Hexagonal Rh2Cu3Al3 from first principles

This crystal was modelled from Ni2Cu3Al3 (P-62m) by replacing Ni by Rh.

How was it computed?
We optimised the atoms and lattice with plane-wave r2SCAN in our DFT code, keeping the symmetry. We then ran the hybrid HSE06 (our DFT code) on the result. For comparison we relaxed it with PBEsol (our DFT code).

Computing times, on virtual CPUs of a shared AMD EPYC server
Method | k-points | One run
r2SCAN (our DFT code) | 7×7×15 | 72 s on 1 CPU
PBEsol (our DFT code) | 7×7×15 | 41 s on 1 CPU
revTPSS (VASP) | 7×7×15 | not given
SCAN+rVV10 (VASP) | 7×7×15 | not given
HSE12s (our DFT code) | 6×6×12 | 73 s on 6 CPUs
HSE06 (our DFT code) | 6×6×12 | 58 s on 6 CPUs
One run is the wall time to compute the 8-atom cell from scratch, at fixed geometry with those k-points, plus any analysis of its bands, orbitals and charges, which differs between methods.

The resistivity is only the part that phonons cause in a perfect, ordered crystal, by the Boltzmann equation with harmonic phonons and no thermal expansion. In tests, half of 74 compounds measured 1.1 to 2 times r2SCAN's value, or 1.2 to 2.1 times PBEsol's, in part from their defects. A quarter measured more, carbides often several times as much, and a few about a third less than was computed. The mean over directions is the inverse of the mean conductivity, and is near a polycrystal's value. HSE06 tends to make a metal's bands too wide and its moments too large, so a GGA is often nearer to measurement. The density of states is a broadened average over interpolated bands, and can be 20% or more from the value at the Fermi level itself.

Where are the atoms?
data_Rh2Cu3Al3
_symmetry_space_group_name_H-M 'P-62m'
_symmetry_Int_Tables_number 189
_cell_length_a 6.674
_cell_length_b 6.674
_cell_length_c 2.808
_cell_angle_alpha 90
_cell_angle_beta 90
_cell_angle_gamma 120
loop_
_atom_site_label
_atom_site_fract_x
_atom_site_fract_y
_atom_site_fract_z
Al1 0 0.3927 0.5
Rh1 0.3333 0.6667 0
Cu1 0 0.7834 0

What does the calculation predict?
Property | r2SCAN | HSE06 | PBEsol
Formation energy (eV/atom) | −0.502 | n/a | −0.471
Volume per atom (Å³) | 13.54 | n/a | 13.42
Resistivity from phonons at 300 K (mean over directions), in μΩ cm | 12.9 | n/a | 12.4
Bulk modulus (GPa) | n/a | n/a | 158
Density of states at E_F (states/eV per atom) | 0.28 | 0.22 | 0.29

It has no band gap in r2SCAN. It has none in HSE12s or HSE06 either.

What is known of its stability?
At 0 K, r2SCAN finds no imaginary vibration in a supercell of 160 atoms.